Trigonal Ir2Cu3Al3 from first principles

The starting structure is that of IrAl3 (P6_3/mmc), with 1/2 of the Al replaced by Cu in one ordered arrangement.

Method
Structure relaxed by r2SCAN in the program VASP. Relaxed separately: PBEsol (Quantum ESPRESSO) and the machine-learned potential PET-OMAD-S.

Computing times, on virtual CPUs of a shared Intel Xeon server
Method | k-points | One run
r2SCAN (VASP) | 11×11×5 | not given
r2SCAN (GPAW) | 11×11×5 | 2.2 min on 8 CPUs
PBEsol (Quantum ESPRESSO) | 11×11×5 | not given
revTPSS (VASP) | 11×11×5 | not given
PET-OMAD-S | n/a | under 1 s on 1 CPU
One run is the wall time to compute the 8-atom cell from scratch, at fixed geometry with those k-points, plus any analysis of its bands, orbitals and charges, which differs between methods.

The density of states is a broadened average over interpolated bands, and can be 20% or more from the value at the Fermi level itself.

Structure
data_Ir2Cu3Al3
_symmetry_space_group_name_H-M 'P3m1'
_symmetry_Int_Tables_number 156
_cell_length_a 4.162
_cell_length_b 4.162
_cell_length_c 7.628
_cell_angle_alpha 90
_cell_angle_beta 90
_cell_angle_gamma 120
loop_
_atom_site_label
_atom_site_fract_x
_atom_site_fract_y
_atom_site_fract_z
Al1 0 0 0.1957
Al2 0 0 0.7609
Al3 0.6667 0.3333 0.4222
Cu1 0.3333 0.6667 0.5987
Cu2 0.6667 0.3333 0.0839
Cu3 0.3333 0.6667 0.9266
Ir1 0.3333 0.6667 0.2664
Ir2 0.6667 0.3333 0.7457

Properties
Method | Formation energy (eV/atom) | Volume per atom (Å³) | Bulk modulus (GPa) | Density of states at E_F (states/eV per atom)
r2SCAN | −0.414 | 14.30 | n/a | 0.31
PBEsol | −0.344 | 14.13 | n/a | 0.34
PET-OMAD-S | −0.342 | 14.14 | 149 | n/a

It has no band gap in r2SCAN, and the states at the Fermi level are mainly Ir d and Cu d.

Stability
At 0 K, PET-OMAD-S finds it unstable, with imaginary vibration in a supercell of 32 atoms (down to 31i cm⁻¹).